Relaxed structures: La2RuAlO6

Hydrostatic pressure was applied to La2RuAlO6. The atoms and the lattice relaxed at each pressure.

La2RuAlO6 (P4/mmm), unstable to distortion according to a learned potential, relaxed in LDA (Quantum ESPRESSO):
{"group": "P4/mmm", "cell": {"a": 5.43, "c": 3.776}, "sites": [["Al", "1a", 0, 0, 0], ["La", "2e", 0, 0.5, 0.5], ["O", "1b", 0, 0, 0.5], ["O", "1d", 0.5, 0.5, 0.5], ["O", "4j", 0.2409, 0.2409, 0], ["Ru", "1c", 0.5, 0.5, 0]]}

La2RuAlO6 (P4/mmm), at 4 GPa, relaxed in LDA (Quantum ESPRESSO):
{"group": "P4/mmm", "cell": {"a": 5.397, "c": 3.758}, "sites": [["Al", "1a", 0, 0, 0], ["La", "2e", 0, 0.5, 0.5], ["O", "1b", 0, 0, 0.5], ["O", "1d", 0.5, 0.5, 0.5], ["O", "4j", 0.2407, 0.2407, 0], ["Ru", "1c", 0.5, 0.5, 0]]}

La2RuAlO6 (P4/mmm), at 8 GPa, relaxed in LDA (Quantum ESPRESSO):
{"group": "P4/mmm", "cell": {"a": 5.367, "c": 3.741}, "sites": [["Al", "1a", 0, 0, 0], ["La", "2e", 0, 0.5, 0.5], ["O", "1b", 0, 0, 0.5], ["O", "1d", 0.5, 0.5, 0.5], ["O", "4j", 0.2406, 0.2406, 0], ["Ru", "1c", 0.5, 0.5, 0]]}

La2RuAlO6 (P4/mmm), at 12 GPa, relaxed in LDA (Quantum ESPRESSO):
{"group": "P4/mmm", "cell": {"a": 5.339, "c": 3.725}, "sites": [["Al", "1a", 0, 0, 0], ["La", "2e", 0, 0.5, 0.5], ["O", "1b", 0, 0, 0.5], ["O", "1d", 0.5, 0.5, 0.5], ["O", "4j", 0.2405, 0.2405, 0], ["Ru", "1c", 0.5, 0.5, 0]]}

La2RuAlO6 (P4/mmm), at 16 GPa, relaxed in LDA (Quantum ESPRESSO):
{"group": "P4/mmm", "cell": {"a": 5.313, "c": 3.71}, "sites": [["Al", "1a", 0, 0, 0], ["La", "2e", 0, 0.5, 0.5], ["O", "1b", 0, 0, 0.5], ["O", "1d", 0.5, 0.5, 0.5], ["O", "4j", 0.2404, 0.2404, 0], ["Ru", "1c", 0.5, 0.5, 0]]}
